Relaxed structures: Ba2FeNbO6

Biaxial strain was applied to Ba2FeNbO6 in the (001) plane. Positive strain is tensile. The atoms and the rest of the lattice relaxed, so that the only stress is the imposed one.

Ba2FeNbO6 (P4/mmm), +0.8% biaxial strain in the (001) plane, spin-polarized, relaxed in PBEsol (VASP):
{"group": "P4/mmm", "cell": {"a": 4.026, "c": 8.198}, "sites": [["Ba", "2h", 0.5, 0.5, 0.27], ["Fe", "1b", 0, 0, 0.5], ["Nb", "1a", 0, 0, 0], ["O", "2e", 0, 0.5, 0.5], ["O", "2f", 0, 0.5, 0], ["O", "2g", 0, 0, 0.2385]]}

Ba2FeNbO6 (P4/mmm), +1.6% biaxial strain in the (001) plane, spin-polarized, relaxed in PBEsol (VASP):
{"group": "P4/mmm", "cell": {"a": 4.058, "c": 8.136}, "sites": [["Ba", "2h", 0.5, 0.5, 0.27], ["Fe", "1b", 0, 0, 0.5], ["Nb", "1a", 0, 0, 0], ["O", "2e", 0, 0.5, 0.5], ["O", "2f", 0, 0.5, 0], ["O", "2g", 0, 0, 0.2396]]}

Ba2FeNbO6 (P4/mmm), +2.4% biaxial strain in the (001) plane, spin-polarized, relaxed in PBEsol (VASP):
{"group": "P4/mmm", "cell": {"a": 4.09, "c": 8.074}, "sites": [["Ba", "2h", 0.5, 0.5, 0.27], ["Fe", "1b", 0, 0, 0.5], ["Nb", "1a", 0, 0, 0], ["O", "2e", 0, 0.5, 0.5], ["O", "2f", 0, 0.5, 0], ["O", "2g", 0, 0, 0.2407]]}

Ba2FeNbO6 (P4/mmm), +2.4% biaxial strain in the (001) plane, other dimensions held, spin-polarized, relaxed in PBEsol (VASP):
{"group": "P4/mmm", "cell": {"a": 4.09, "c": 8.262}, "sites": [["Ba", "2h", 0.5, 0.5, 0.27], ["Fe", "1b", 0, 0, 0.5], ["Nb", "1a", 0, 0, 0], ["O", "2e", 0, 0.5, 0.5], ["O", "2f", 0, 0.5, 0], ["O", "2g", 0, 0, 0.2367]]}
